Relaxed structures: HgZn3S4

In HgZn3S4, one S atom in 16 was replaced by Cl, As or Br. All runs used one cell of 32 atoms, in which the atoms and the lattice relaxed.

HgZn3S4 (P-43m), relaxed in r2SCAN+D3(BJ)+SOC:
{"group": "P-43m", "cell": {"a": 5.487}, "sites": [["Hg", "1a", 0, 0, 0], ["S", "4e", 0.2639, 0.2639, 0.7361], ["Zn", "3c", 0, 0.5, 0.5]]}

Cl substituting for S in HgZn3S4 (P-43m), 1 in 16, relaxed in r2SCAN:
{"group": "R3m", "cell": {"a": 15.767, "c": 9.591}, "sites": [["Cl", "3a", 0, 0, 0.2313], ["Hg", "3a", 0, 0, 0.534], ["Hg", "9b", 0.0012, 0.5006, 0.4989], ["S", "9b", 0.0006, 0.5003, 0.2347], ["S", "9b", 0.0777, 0.1554, 0.9209], ["S", "9b", 0.1801, 0.0901, 0.5876], ["S", "18c", 0.0087, 0.2553, 0.2545], ["Zn", "9b", 0.0905, 0.1811, 0.1594], ["Zn", "9b", 0.1687, 0.0843, 0.8342], ["Zn", "18c", 0.0011, 0.2509, 0.5001]]}

Cl substituting for S in HgZn3S4 (P-43m), 1 in 16, relaxed in PBEsol:
{"group": "R3m", "cell": {"a": 15.653, "c": 9.527}, "sites": [["Cl", "3a", 0, 0, 0.7668], ["Hg", "3a", 0, 0, 0.4654], ["Hg", "9b", 0.1674, 0.3348, 0.834], ["S", "9b", 0.0898, 0.1796, 0.413], ["S", "9b", 0.1555, 0.0777, 0.0795], ["S", "9b", 0.1669, 0.3339, 0.098], ["S", "18c", 0.0866, 0.4115, 0.4123], ["Zn", "9b", 0.0843, 0.1687, 0.1662], ["Zn", "9b", 0.1803, 0.0901, 0.8403], ["Zn", "18c", 0.0834, 0.4155, 0.1668]]}

Cl substituting for S in HgZn3S4 (P-43m), 1 in 16, relaxed in r2SCAN+D3(BJ)+SOC:
{"group": "R3m", "cell": {"a": 15.667, "c": 9.531}, "sites": [["Cl", "3a", 0, 0, 0.2321], ["Hg", "3a", 0, 0, 0.5344], ["Hg", "9b", 0.0015, 0.5007, 0.4992], ["S", "9b", 0.0006, 0.5003, 0.2352], ["S", "9b", 0.0777, 0.1554, 0.9206], ["S", "9b", 0.1799, 0.09, 0.5872], ["S", "18c", 0.0083, 0.255, 0.2544], ["Zn", "9b", 0.0902, 0.1804, 0.1596], ["Zn", "9b", 0.1687, 0.0844, 0.8339], ["Zn", "18c", 0.0011, 0.2511, 0.5]]}

As substituting for S in HgZn3S4 (P-43m), 1 in 16, relaxed in r2SCAN:
{"group": "R3m", "cell": {"a": 15.661, "c": 9.58}, "sites": [["As", "3a", 0, 0, 0.2269], ["Hg", "3a", 0, 0, 0.488], ["Hg", "9b", 0.1681, 0.3362, 0.8333], ["S", "9b", 0.0796, 0.1592, 0.9197], ["S", "9b", 0.1669, 0.3339, 0.5695], ["S", "9b", 0.1753, 0.0877, 0.5899], ["S", "18c", 0.0099, 0.2571, 0.2559], ["Zn", "9b", 0.0858, 0.1715, 0.1669], ["Zn", "9b", 0.1658, 0.0829, 0.8345], ["Zn", "18c", 0.0007, 0.249, 0.5014]]}

As substituting for S in HgZn3S4 (P-43m), 1 in 16, relaxed in PBEsol:
{"group": "R3m", "cell": {"a": 15.556, "c": 9.511}, "sites": [["As", "3a", 0, 0, 0.2269], ["Hg", "3a", 0, 0, 0.4895], ["Hg", "9b", 0.1679, 0.3359, 0.8332], ["S", "9b", 0.0797, 0.1594, 0.9198], ["S", "9b", 0.1669, 0.3339, 0.5696], ["S", "9b", 0.1751, 0.0876, 0.5897], ["S", "18c", 0.0096, 0.257, 0.2557], ["Zn", "9b", 0.0859, 0.1719, 0.167], ["Zn", "9b", 0.1658, 0.0829, 0.8346], ["Zn", "18c", 0.0007, 0.249, 0.5013]]}

As substituting for S in HgZn3S4 (P-43m), 1 in 16, relaxed in r2SCAN+D3(BJ)+SOC:
{"group": "R3m", "cell": {"a": 15.563, "c": 9.519}, "sites": [["As", "3a", 0, 0, 0.2275], ["Hg", "3a", 0, 0, 0.4889], ["Hg", "9b", 0.1681, 0.3362, 0.8332], ["S", "9b", 0.0798, 0.1596, 0.9196], ["S", "9b", 0.1669, 0.3339, 0.5698], ["S", "9b", 0.1749, 0.0875, 0.5898], ["S", "18c", 0.0096, 0.257, 0.2557], ["Zn", "9b", 0.0858, 0.1715, 0.1668], ["Zn", "9b", 0.1658, 0.0829, 0.8347], ["Zn", "18c", 0.0007, 0.2489, 0.5012]]}

As substituting for S in HgZn3S4 (P-43m), 1 in 16, relaxed in HSE06:
{"group": "R3m", "cell": {"a": 15.799, "c": 9.562}, "sites": [["As", "3a", 0, 0, 0.2704], ["Hg", "3a", 0, 0, 0.9956], ["Hg", "9b", 0.0021, 0.5011, 0.9982], ["S", "9b", 0.001, 0.5005, 0.2635], ["S", "9b", 0.0878, 0.1756, 0.9142], ["S", "9b", 0.159, 0.0795, 0.5805], ["S", "18c", 0.085, 0.4092, 0.913], ["Zn", "9b", 0.0829, 0.1658, 0.6655], ["Zn", "9b", 0.1713, 0.0856, 0.3296], ["Zn", "18c", 0.0843, 0.4158, 0.6669]]}

Br substituting for S in HgZn3S4 (P-43m), 1 in 16, relaxed in r2SCAN:
{"group": "R3m", "cell": {"a": 15.819, "c": 9.598}, "sites": [["Br", "3a", 0, 0, 0.7614], ["Hg", "3a", 0, 0, 0.4532], ["Hg", "9b", 0.1667, 0.3334, 0.8337], ["S", "9b", 0.0902, 0.1805, 0.4125], ["S", "9b", 0.1559, 0.078, 0.0809], ["S", "9b", 0.167, 0.3339, 0.0985], ["S", "18c", 0.0858, 0.4098, 0.4129], ["Zn", "9b", 0.0845, 0.1691, 0.1656], ["Zn", "9b", 0.1862, 0.0931, 0.8436], ["Zn", "18c", 0.0844, 0.4157, 0.1672]]}

Br substituting for S in HgZn3S4 (P-43m), 1 in 16, relaxed in PBEsol:
{"group": "R3m", "cell": {"a": 15.701, "c": 9.539}, "sites": [["Br", "3a", 0, 0, 0.2384], ["Hg", "3a", 0, 0, 0.5435], ["Hg", "9b", 0.0003, 0.5002, 0.4993], ["S", "9b", 0.0005, 0.5002, 0.2353], ["S", "9b", 0.0781, 0.1562, 0.919], ["S", "9b", 0.1799, 0.09, 0.5875], ["S", "18c", 0.0087, 0.2566, 0.254], ["Zn", "9b", 0.0928, 0.1856, 0.1568], ["Zn", "9b", 0.1688, 0.0844, 0.8343], ["Zn", "18c", 0.0019, 0.251, 0.4996]]}

Br substituting for S in HgZn3S4 (P-43m), 1 in 16, relaxed in r2SCAN+D3(BJ)+SOC:
{"group": "R3m", "cell": {"a": 15.72, "c": 9.538}, "sites": [["Br", "3a", 0, 0, 0.2393], ["Hg", "3a", 0, 0, 0.5473], ["Hg", "9b", 0.0003, 0.5001, 0.4999], ["S", "9b", 0.0006, 0.5003, 0.2355], ["S", "9b", 0.078, 0.1559, 0.9187], ["S", "9b", 0.1804, 0.0902, 0.5871], ["S", "18c", 0.0089, 0.2566, 0.2536], ["Zn", "9b", 0.0928, 0.1856, 0.1565], ["Zn", "9b", 0.1691, 0.0846, 0.8341], ["Zn", "18c", 0.002, 0.2511, 0.4994]]}
